YAuAg (I4mm)

YAuAg was modelled from ScAuAg (I4mm) by replacing Sc by Hf, then replacing Hf by Y.

How was it computed?
PBEsol: plane-wave DFT (our DFT code), gave the structure
HSE06: hybrid DFT (our DFT code), at the PBEsol geometry
MACE-MPA-0: machine-learned potential, relaxed for itself
r2SCAN: meta-GGA DFT (VASP), relaxed for itself

Computing times, on virtual CPUs of a shared AMD EPYC server
Method | k-points | One run
PBEsol (our DFT code) | 12×12×12 | 42 s on 1 CPU
OFR2 (VASP) | 12×12×12 | not given
r2SCAN (VASP) | 12×12×12 | not given
HISS (our DFT code) | 10×10×10 | 2.5 min on 6 CPUs
HSE06 (our DFT code) | 10×10×10 | 1.7 min on 6 CPUs
RPA@r2SCAN (VASP) | n/a | not given
MACE-MPA-0 | n/a | under 1 s on 1 CPU
One run is the wall time to compute the 3-atom cell from scratch, at fixed geometry with those k-points, plus any analysis of its bands, orbitals and charges, which differs between methods. The RPA's time for a cell covers about twenty starts of its program, on the primitive cell and several k-meshes, which count as one run.

The Fermi velocity is from interpolated bands, which at times puts it 10 to 20% too low. HSE06 tends to make a metal's bands too wide and its moments too large, so a GGA is often nearer to measurement. The density of states is a broadened average over interpolated bands, and can be 20% or more from the value at the Fermi level itself.

Where are the atoms?
data_YAuAg
_symmetry_space_group_name_H-M 'I4mm'
_symmetry_Int_Tables_number 107
_cell_length_a 3.679
_cell_length_b 3.679
_cell_length_c 9
_cell_angle_alpha 90
_cell_angle_beta 90
_cell_angle_gamma 90
loop_
_atom_site_label
_atom_site_fract_x
_atom_site_fract_y
_atom_site_fract_z
Y1 0 0 0.0007
Ag1 0 0 0.6745
Au1 0 0 0.3385

What is known of its stability?
At 0 K, MACE-MPA-0 finds no imaginary vibration in a supercell of 24 atoms. The RPA's numerical error is about 5 meV per atom in a crystal with a clear gap and 15 in one without, or at times three times that, so it doesn't resolve smaller differences. In RPA@r2SCAN (VASP), at the PBEsol geometry and so with some strain energy, this crystal's formation energy from the elements is −0.626 eV/atom.

What does the calculation predict?
Property | PBEsol | HSE06 | MACE-MPA-0 | r2SCAN
Formation energy (eV/atom) | −0.637 | n/a | −0.622 | −0.668
Volume per atom (Å³) | 20.30 | n/a | 21.55 | 21.00
Bulk modulus (GPa) | n/a | n/a | 85 | n/a
Density of states at E_F (states/eV per atom) | 0.37 | 0.30 | n/a | 0.35
Mean Fermi velocity (10⁵ m/s) | 6.2 | 7.4 | n/a | 6.5

It has no band gap in PBEsol. It has none in HISS or HSE06 either.